Relaxed structures: BaAuIn2Ge

Films of BaAuIn2Ge with (100) faces were cut to different thicknesses. Each has the bulk's composition, and bare surfaces. Indices refer to the conventional cell of the ordered crystal (I4mm). The in-plane lattice was held at the bulk's, and all atoms relaxed.

BaAuIn2Ge (I4mm), relaxed in LDA (our DFT code):
{"group": "I4mm", "cell": {"a": 4.61, "c": 11.443}, "sites": [["Au", "2a", 0, 0, 0.6215], ["Ba", "2a", 0, 0, 0.9974], ["Ge", "2a", 0, 0, 0.4022], ["In", "4b", 0, 0.5, 0.2518]]}

BaAuIn2Ge (I4mm), relaxed in r2SCAN+SOC (our DFT code):
{"group": "I4mm", "cell": {"a": 4.692, "c": 11.713}, "sites": [["Au", "2a", 0, 0, 0.6214], ["Ba", "2a", 0, 0, 0.9989], ["Ge", "2a", 0, 0, 0.4022], ["In", "4b", 0, 0.5, 0.2512]]}

The (100) surface of BaAuIn2Ge (I4mm), 4.7 Å film, relaxed in r2SCAN (our DFT code):
10
Lattice="11.7736 0 0 0 4.6911 0 0 0 15.3365" pbc="T T F"
In 2.789 0 6.24
In 9.05 0 6.339
Ba 6.057 2.346 6.431
Au 1.326 2.346 6.751
Ge 10.504 2.346 6.967
Ge 4.617 0 8.37
Au 7.213 0 8.586
Ba 0.17 0 8.905
In 3.163 2.346 8.997
In 8.676 2.346 9.096

The (100) surface of BaAuIn2Ge (I4mm), 4.7 Å film, relaxed in PBEsol (GPAW):
10
Lattice="11.6181 0 0 0 4.6513 0 0 0 15.3365" pbc="T T F"
In 2.778 0 6.29
In 8.899 0 6.339
Ba 5.949 2.326 6.469
Au 1.333 2.326 6.742
Ge 10.374 2.326 6.905
Ge 4.564 0 8.431
Au 7.142 0 8.595
Ba 0.14 0 8.867
In 3.09 2.326 8.998
In 8.587 2.326 9.047

The (100) surface of BaAuIn2Ge (I4mm), 4.7 Å film, relaxed in LDA (our DFT code):
10
Lattice="11.4569 0 0 0 4.6073 0 0 0 15.3365" pbc="T T F"
In 2.737 0 6.317
In 8.779 0 6.337
Ba 5.853 2.304 6.491
Au 1.321 2.304 6.781
Ge 10.236 2.304 6.899
Ge 4.507 0 8.438
Au 7.049 0 8.556
Ba 0.125 0 8.846
In 3.051 2.304 9
In 8.466 2.304 9.02

The (100) surface of BaAuIn2Ge (I4mm), 4.7 Å film, relaxed in r2SCAN+SOC (our DFT code):
10
Lattice="11.7185 0 0 0 4.6904 0 0 0 15.3365" pbc="T T F"
In 2.768 0 6.269
In 9.011 0 6.329
Ba 6.011 2.345 6.42
Au 1.327 2.345 6.773
Ge 10.469 2.345 6.946
Ge 4.61 0 8.39
Au 7.187 0 8.564
Ba 0.151 0 8.917
In 3.152 2.345 9.007
In 8.627 2.345 9.067

The (100) surface of BaAuIn2Ge (I4mm), 7.0 Å film, relaxed in r2SCAN (our DFT code):
15
Lattice="11.7736 0 0 0 4.6911 0 0 0 17.673" pbc="T T F"
In 8.904 0 6.172
In 2.886 0 6.463
Ba 6.106 2.346 6.533
Ge 10.42 2.346 6.473
Au 1.21 2.346 6.791
Ge 4.785 0 8.837
Au 7.447 0 8.837
Ba 11.663 0 8.837
In 3.125 2.346 8.837
In 8.992 2.346 8.837
Au 1.21 2.346 10.882
Ba 6.106 2.346 11.14
In 2.886 0 11.21
Ge 10.42 2.346 11.2
In 8.904 0 11.501

The (100) surface of BaAuIn2Ge (I4mm), 7.0 Å film, relaxed in PBEsol (GPAW):
15
Lattice="11.6181 0 0 0 4.6513 0 0 0 17.673" pbc="T T F"
In 8.772 0 6.262
In 2.848 0 6.496
Ge 10.289 2.326 6.463
Ba 5.992 2.326 6.555
Au 1.217 2.326 6.776
Ge 4.723 0 8.837
Au 7.341 0 8.837
Ba 11.533 0 8.837
In 3.093 2.326 8.837
In 8.885 2.326 8.837
Au 1.217 2.326 10.897
Ba 5.992 2.326 11.118
In 2.848 0 11.177
Ge 10.289 2.326 11.21
In 8.772 0 11.411

The (100) surface of BaAuIn2Ge (I4mm), 7.0 Å film, relaxed in LDA (our DFT code):
15
Lattice="11.4569 0 0 0 4.6073 0 0 0 17.673" pbc="T T F"
In 8.648 0 6.299
In 2.802 0 6.515
Ge 10.154 2.304 6.489
Ba 5.898 2.304 6.588
Au 1.204 2.304 6.812
Ge 4.66 0 8.837
Au 7.236 0 8.837
Ba 11.381 0 8.837
In 3.061 2.304 8.837
In 8.757 2.304 8.837
Au 1.204 2.304 10.861
Ba 5.898 2.304 11.085
In 2.802 0 11.158
Ge 10.154 2.304 11.184
In 8.648 0 11.374

The (100) surface of BaAuIn2Ge (I4mm), 7.0 Å film, relaxed in r2SCAN+SOC (our DFT code):
15
Lattice="11.7185 0 0 0 4.6904 0 0 0 17.673" pbc="T T F"
In 8.863 0 6.192
In 2.863 0 6.456
Ba 6.061 2.345 6.53
Ge 10.384 2.345 6.469
Au 1.217 2.345 6.789
Ge 4.764 0 8.837
Au 7.408 0 8.837
Ba 11.619 0 8.837
In 3.109 2.345 8.837
In 8.946 2.345 8.837
Au 1.217 2.345 10.884
Ba 6.061 2.345 11.143
In 2.863 0 11.217
Ge 10.384 2.345 11.204
In 8.863 0 11.481

The (100) surface of BaAuIn2Ge (I4mm), 9.3 Å film, relaxed in r2SCAN (our DFT code):
20
Lattice="11.7736 0 0 0 4.6911 0 0 0 20.0095" pbc="T T F"
In 2.869 0 6.243
In 8.935 0 6.283
Ba 5.988 2.346 6.512
Ge 10.465 2.346 6.47
Au 1.24 2.346 6.689
Ge 4.709 0 8.74
Au 7.361 0 8.771
In 3.011 2.346 8.8
In 8.96 2.346 8.833
Ba 0.027 0 8.867
Ba 5.914 2.346 11.142
In 3.073 0 11.176
In 8.898 0 11.21
Au 1.474 2.346 11.239
Ge 10.596 2.346 11.269
Au 7.127 0 13.321
Ba 0.101 0 13.498
Ge 4.578 0 13.539
In 3.048 2.346 13.727
In 8.755 2.346 13.767

The (100) surface of BaAuIn2Ge (I4mm), 9.3 Å film, relaxed in PBEsol (GPAW):
20
Lattice="11.6181 0 0 0 4.6513 0 0 0 20.0095" pbc="T T F"
In 2.839 0 6.293
In 8.821 0 6.343
Ge 10.349 2.326 6.451
Ba 5.859 2.326 6.552
Au 1.262 2.326 6.682
Ge 4.636 0 8.768
Au 7.254 0 8.76
In 2.963 2.326 8.84
In 8.847 2.326 8.819
Ba 0.028 0 8.877
Ba 5.837 2.326 11.133
In 3.038 0 11.191
In 8.772 0 11.169
Au 1.445 2.326 11.25
Ge 10.445 2.326 11.242
Au 7.071 0 13.328
Ba 0.05 0 13.458
Ge 4.539 0 13.559
In 3.012 2.326 13.666
In 8.648 2.326 13.716

The (100) surface of BaAuIn2Ge (I4mm), 9.3 Å film, relaxed in LDA (our DFT code):
20
Lattice="11.4569 0 0 0 4.6073 0 0 0 20.0095" pbc="T T F"
In 2.792 0 6.343
In 8.701 0 6.387
Ge 10.213 2.304 6.494
Ba 5.759 2.304 6.607
Au 1.249 2.304 6.741
Ge 4.581 0 8.787
Au 7.155 0 8.768
In 8.718 2.304 8.835
Ba 0.023 0 8.885
In 2.934 2.304 8.868
In 8.662 0 11.142
Ba 5.751 2.304 11.124
In 2.989 0 11.174
Au 1.427 2.304 11.241
Ge 10.309 2.304 11.223
Au 6.977 0 13.268
Ba 0.031 0 13.403
Ge 4.485 0 13.516
In 2.972 2.304 13.623
In 8.52 2.304 13.666

The (100) surface of BaAuIn2Ge (I4mm), 9.3 Å film, relaxed in r2SCAN+SOC (our DFT code):
20
Lattice="11.7185 0 0 0 4.6904 0 0 0 20.0095" pbc="T T F"
In 2.838 0 6.245
In 8.908 0 6.303
Ba 5.931 2.345 6.516
Ge 10.437 2.345 6.464
Au 1.254 2.345 6.697
Ge 4.692 0 8.746
Au 7.331 0 8.76
In 2.993 2.345 8.819
In 8.906 2.345 8.825
Ba 0.024 0 8.875
Ba 5.883 2.345 11.135
In 3.047 0 11.184
In 8.852 0 11.19
Au 1.472 2.345 11.249
Ge 10.552 2.345 11.263
Au 7.113 0 13.312
Ba 0.072 0 13.493
Ge 4.578 0 13.545
In 3.049 2.345 13.707
In 8.697 2.345 13.764
